Computed properties of Hf2VCN2 (P3m1)

This crystal was modelled from Ti2VCN2 (P3m1; itself made from TiN by substitution) by replacing Ti by Hf.

Method
Structure relaxed by PBE in the program VASP. Relaxed separately: the machine-learned potential PET-OMAD-S.

Computing times, on virtual CPUs of a shared server
Method | k-points | One run
PBE (VASP) | 15×15×5 | 2.4 min on 1 CPU
r2SCAN+rVV10 (VASP) | 15×15×5 | 5.6 min on 2 CPUs
PET-OMAD-S | n/a | under 1 s on 1 CPU
One run is the wall time to compute the 6-atom cell from scratch, at fixed geometry with those k-points, plus any analysis of its bands, orbitals and charges, which differs between methods.

The formation energy's elemental references include diamond-cubic C. The plasma energy is the unscreened one, from the bands' slopes on the Fermi surface, which was sampled on a fine grid of its own, and not on the k-mesh. It is not the plasmon's energy, which is shifted by transitions between bands. Among metals that have been measured, Drude fits to optical data mostly come within 10% of such values for simple and noble metals. They are up to about 40% lower for transition metals and their compounds, and lower still for strongly correlated ones. The mean over directions is a root mean square, and can be far from the value in any one direction: here the values in the basal plane and along c differ by a factor of up to 1.5. Spin-orbit coupling can matter with Hf: in tests on metals with 5d elements, it lowered the plasma energy by 5% typically and 17% at most. The product ρλ of resistivity and mean free path follows from the Fermi surface alone, which was sampled on a fine grid of its own, and not on the k-mesh. It assumes one mean free path λ for all electrons, and gives neither ρ nor λ by itself. The smaller it is, the less resistivity a thin film's or wire's surfaces add. As a guide to real films it is rough: among metals that have been measured, fits to resistivity against thickness match it for some, and are larger for most, at times tenfold. The mean over directions is a harmonic one, and can be far from the value in any one direction: here the values in the basal plane and along c differ by a factor of up to 2.5. Spin-orbit coupling can matter with Hf: in tests on W and Pt, it raised ρλ by 10 to 25%.

Structure
The crystal is trigonal (P3m1). Its primitive cell in extended XYZ format, in Å:
6
Lattice="3.1742 0 0 -1.5871 2.749 0 0 0 7.5524" pbc="T T T"
C 1.587 0.916 1.123
N 0 1.833 6.328
N 0 0 3.829
Hf 1.587 0.916 5.164
Hf 0 1.833 2.391
V 0 0 0.047

Stability
At 0 K, PET-OMAD-S finds it unstable, with imaginary vibration in a supercell of 24 atoms (down to 119i cm⁻¹).

Properties
Property | PBE | PET-OMAD-S
Formation energy (eV/atom) | −1.292 | −1.421
Volume per atom (Å³) | 10.98 | 10.64
Drude plasma energy (mean over directions), in eV | 4.26 | n/a
Resistivity times mean free path, ρλ (mean over directions), in 10⁻¹⁶ Ω m² | 12.3 | n/a

It has no band gap in PBE, and the states at the Fermi level are mainly V d and Hf d.